Orthorhombic Nd3Fe3Si8 from first principles

The starting structure is that of Dy3Ag3Ga8 (Immm), with Dy replaced by Nd, Ag replaced by Fe, and Ga replaced by Si.

Method
VASP relaxed the atoms and the lattice in PBE, with PBE PAW potentials (Si, Fe_pv, Nd_3), a 520 eV cutoff, Gaussian smearing of 0.1 eV and 7×7×7 k-points along the computed cell's own vectors. The spins are collinear and spin–orbit coupling is left out, so no moment has an orbital part. An atom's moment is the part within a sphere round it, so the atoms' moments needn't add up to the cell's.

Computing times, on virtual CPUs of a shared server
Method | k-points | Work | Runs | Total CPU time
PBE (VASP) | 7×7×7 | 1 cell of 14 atoms, relaxed | 8 | 12 h
A total includes any relaxation, mostly from another method's geometry, and further runs for band edges, spin states, other properties or references, whose cells and meshes can differ.

The 4f electrons of Nd are frozen in the core, as in Nd³⁺, so no computed moment includes theirs. By Hund's rules the free ion has 3.27 μB, from spin and orbit together, and a crystal's field can lower that. The PBE formation energy is against the pure elements, each relaxed by the same method, and has no fitted corrections. In a test on known compounds, such values lay typically 0.05 eV per atom from measured enthalpies, and over 0.18 in one case of ten. It doesn't show whether the crystal is stable against other compounds.

Results
Net spin moment of the 14-atom cell, without the 4f electrons of Nd: PBE gives 0.00 μB
Formation energy: PBE gives −0.443 eV/atom
Volume: PBE gives 16.41 Å³ per atom

In PBE the state given has no atom with a moment of 0.1 μB or more, and no gap or one of under 0.1 eV. Its spins started with sizes of 3 μB on Fe. The crystal was first relaxed from a start with parallel spins, and two other patterns of signs were then tried at that geometry. Both ended with much the same moments as the first. An order that wasn't tried may lie lower. The relaxation kept the symmetry of the atoms and their starting spins. Any distortions of under 0.02 Å were then averaged out.

Structure
The crystal is orthorhombic, Immm (No. 71), with a = 4.028 Å, b = 9.797 Å, c = 11.643 Å. These and the sites are of the conventional cell, and the computed one has 14 atoms.

Element | Site | Position | Spin moment in PBE, without the 4f electrons of Nd (μB)
Si | 8l | 0, 0.2952, 0.3892 | 0.00
Si | 8l | 0, 0.3507, 0.1614 | 0.00
Fe | 2b | 1/2, 0, 0 | 0.00
Fe | 4g | 0, 0.2172, 0 | 0.00
Nd | 2c | 0, 0, 1/2 | 0.00
Nd | 4i | 0, 0, 0.1874 | 0.00